Relaxed structures: Zr2GeSiO8

In Zr2GeSiO8, one Zr atom in 8 (site 1 of 2) was replaced by Hf or Ta. All runs used one cell of 48 atoms, in which the atoms and the lattice relaxed.

Hf substituting for Zr (site 1 of 2) in Zr2GeSiO8 (I-4), 1 in 8, relaxed in PBE (GPAW):
{"group": "I-4", "cell": {"a": 6.851, "c": 21.271}, "sites": [["Ge", "4e", 0, 0, 0.2501], ["Ge", "4f", 0, 0.5, 0], ["Hf", "2b", 0, 0, 0.5], ["O", "8g", 0.0407, 0.2073, 0.5855], ["O", "8g", 0.0408, 0.7084, 0.3359], ["O", "8g", 0.0409, 0.2085, 0.0858], ["O", "8g", 0.0411, 0.708, 0.836], ["O", "8g", 0.0538, 0.2765, 0.9593], ["O", "8g", 0.0539, 0.7764, 0.7093], ["O", "8g", 0.054, 0.7766, 0.2094], ["O", "8g", 0.0542, 0.2765, 0.4594], ["Si", "8g", 0.2497, 0.7503, 0.3751], ["Zr", "2a", 0, 0, 0], ["Zr", "2c", 0, 0.5, 0.25], ["Zr", "2d", 0, 0.5, 0.75], ["Zr", "8g", 0.2498, 0.7501, 0.1249]]}

Ta substituting for Zr (site 1 of 2) in Zr2GeSiO8 (I-4), 1 in 8, spin-polarized, relaxed in PBE (GPAW):
{"group": "I-4", "cell": {"a": 6.853, "c": 21.176}, "sites": [["Ge", "4e", 0, 0, 0.2503], ["Ge", "4f", 0, 0.5, 0.0013], ["O", "8g", 0.0401, 0.7078, 0.3359], ["O", "8g", 0.0406, 0.2102, 0.0853], ["O", "8g", 0.0418, 0.2019, 0.5841], ["O", "8g", 0.0431, 0.7066, 0.8366], ["O", "8g", 0.0528, 0.2775, 0.9593], ["O", "8g", 0.0537, 0.7763, 0.709], ["O", "8g", 0.0544, 0.7773, 0.2092], ["O", "8g", 0.059, 0.273, 0.4597], ["Si", "8g", 0.2477, 0.7502, 0.3757], ["Ta", "2b", 0, 0, 0.5], ["Zr", "2a", 0, 0, 0], ["Zr", "2c", 0, 0.5, 0.25], ["Zr", "2d", 0, 0.5, 0.75], ["Zr", "8g", 0.2487, 0.2504, 0.8756]]}
